Crystal record: CrFe4Rh (F-43m)

The starting structure is a calculated one from the Alexandria database (agm003199640).

The geometry is from PBEsol (VASP, 500 eV cutoff) under symmetry constraints. Values from the machine-learned potential SevenNet-0 and r2SCAN (our DFT code) follow a separate relaxation.

Computing times, on virtual CPUs of a shared AMD EPYC server
Method | k-points | One run
PBEsol (VASP) | 11×11×11 | not given
r2SCAN (our DFT code) | 11×11×11 | 80 s on 1 CPU
SevenNet-0 | n/a | under 1 s on 1 CPU
PBEsol+DMFT (w2dynamics) | 14×14×14 | not given
One run is the wall time to compute the 6-atom cell from scratch, at fixed geometry with those k-points, plus any analysis of its bands, orbitals and charges, which differs between methods. DMFT's k-points and times are for primitive cells, which can have fewer atoms, and one run covers its bands and all the iterations of its loop.

The density of states is a broadened average over interpolated bands, and can be 20% or more from the value at the Fermi level itself. The spins were started parallel, and another order may lie lower.

Property | Method and value
Formation energy (eV/atom) | SevenNet-0 gives −0.043
Spin moment per atom (μB) | r2SCAN gives 2.54
Volume per atom (Å³) | SevenNet-0 gives 11.45
Bulk modulus (GPa) | SevenNet-0 gives 155
Density of states at E_F (states/eV per atom) | r2SCAN gives 0.93

LDA in the program GPAW has no result, as it didn't converge within the allowed steps. The hybrid HSE06 in our DFT code has no result, as its electronic state failed the program's own checks. Dynamical mean-field theory (PBEsol+DMFT in w2dynamics; U = 4.5 eV and J = 0.7 eV on Cr d; U = 6.6 eV and J = 0.82 eV on Fe d; U = 4.5 eV and J = 0.67 eV on Rh d) describes the paramagnet at 600 K. Such results depend on U and J. The paramagnet is a metal whose quasiparticles are damped, so its mass enhancement is rough. It has a mass enhancement of 2.8 and unscreened d moments of up to 1.4 μB.

At 0 K, PBEsol finds no imaginary vibration at the zone centre. In PBEsol it is unstable against its elements.

The crystal is cubic (F-43m). Its primitive cell in extended XYZ format, in Å:
6
Lattice="-2.3013 -2.3013 3.2546 0 -4.6027 0 2.3013 -2.3013 3.2546" pbc="T T T"
Cr 0 0 0
Fe 0 -5.75 2.443
Fe 1.148 -4.603 4.066
Fe 0 -3.455 2.443
Fe -1.148 -4.603 4.066
Rh 0 -6.904 4.882